Hexagonal Rb3K3NiO4 from first principles

The starting structure is that of K6MgO4 (P63mc), with Mg replaced by Ni, and the K on one of its sites replaced by Rb.

Method
VASP relaxed the atoms and the lattice in PBE+U, with PBE PAW potentials (O, K_sv, Ni_pv, Rb_sv), a 520 eV cutoff, Gaussian smearing of 0.05 eV, U = 6.2 eV on Ni d and 3×3×4 k-points along the computed cell's own vectors. r2SCAN was run once at that geometry, with no U, from the same starting spins. The spins are collinear and spin–orbit coupling is left out, so no moment has an orbital part. An atom's moment is the part within a sphere round it, so the atoms' moments needn't add up to the cell's. In a test, such moments on V to Ni lay typically 0.2 to 0.4 μB from measured ordered moments. In a test, a search of spin orders like the one below ended with antiparallel spins for three in four known antiferromagnets, and with parallel ones for seven in eight ferromagnets.

Computing times, on virtual CPUs of a shared server
Method | k-points | Work | Runs | Total CPU time
PBE+U (VASP) | 3×3×4 | 1 cell of 22 atoms, relaxed | 3 | 80 min
r2SCAN (VASP) | 3×3×4 | 1 cell of 22 atoms, fixed geometry | 1 | 66 min
A total includes any relaxation, mostly from another method's geometry, and further runs for band edges, spin states, other properties or references, whose cells and meshes can differ.

The PBE+U formation energy is against the pure elements, each relaxed by the same method but with no U on Ni. It includes the fitted corrections of Wang et al. (2021) that the Materials Project uses: −0.687 eV for each O and −2.541 eV for each Ni. In a test on known compounds, such values lay typically 0.05 eV per atom from measured enthalpies, and over 0.18 in one case of ten. It doesn't show whether the crystal is stable against other compounds.

Results
Net spin moment of the 22-atom cell: PBE+U gives 4.00 μB, r2SCAN gives 4.00 μB
Formation energy: PBE+U gives −1.223 eV/atom
Volume: PBE+U gives 20.81 Å³ per atom

In PBE+U the state given has parallel spins, and a gap at the computed k-points. Its spins started with sizes of 3 μB on Ni. The crystal was first relaxed from a start with parallel spins, and one other pattern of signs was then tried at that geometry. The first state is the one given. The other had antiparallel spins that cancel, and lay within 1 meV per atom of Ni of it, above or below. So small a difference leaves the true order open. The relaxation kept the symmetry of the atoms and their starting spins. Any distortions of under 0.02 Å were then averaged out.

Structure
The crystal is hexagonal (P63mc). Its 22-atom cell in POSCAR format:
Rb3K3NiO4
1.0
8.9025 0 0
-4.4512 7.7098 0
0 0 6.6714
O K Ni Rb
8 6 2 6
Direct
0.6667 0.3333 0.5273
0.3333 0.6667 0.0273
0.2071 0.4143 0.6076
0.7929 0.2071 0.1076
0.4143 0.2071 0.1076
0.5857 0.7929 0.6076
0.2071 0.7929 0.6076
0.7929 0.5857 0.1076
0.5399 0.4601 0.8324
0.4601 0.9203 0.3324
0.9203 0.4601 0.8324
0.0797 0.5399 0.3324
0.4601 0.5399 0.3324
0.5399 0.0797 0.8324
0.6667 0.3333 0.2188
0.3333 0.6667 0.7188
0.1458 0.2915 0.9932
0.8542 0.1458 0.4932
0.2915 0.1458 0.4932
0.7085 0.8542 0.9932
0.1458 0.8542 0.9932
0.8542 0.7085 0.4932

Spin moments in μB, in the same order of atoms:
PBE+U: 0.04 0.04 0.03 0.03 0.03 0.03 0.03 0.03 0.00 0.00 0.00 0.00 0.00 0.00 1.77 1.77 0.00 0.00 0.00 0.00 0.00 0.00
r2SCAN: 0.07 0.07 0.07 0.07 0.07 0.07 0.07 0.07 0.00 0.00 0.00 0.00 0.00 0.00 1.62 1.62 0.00 0.00 0.00 0.00 0.00 0.00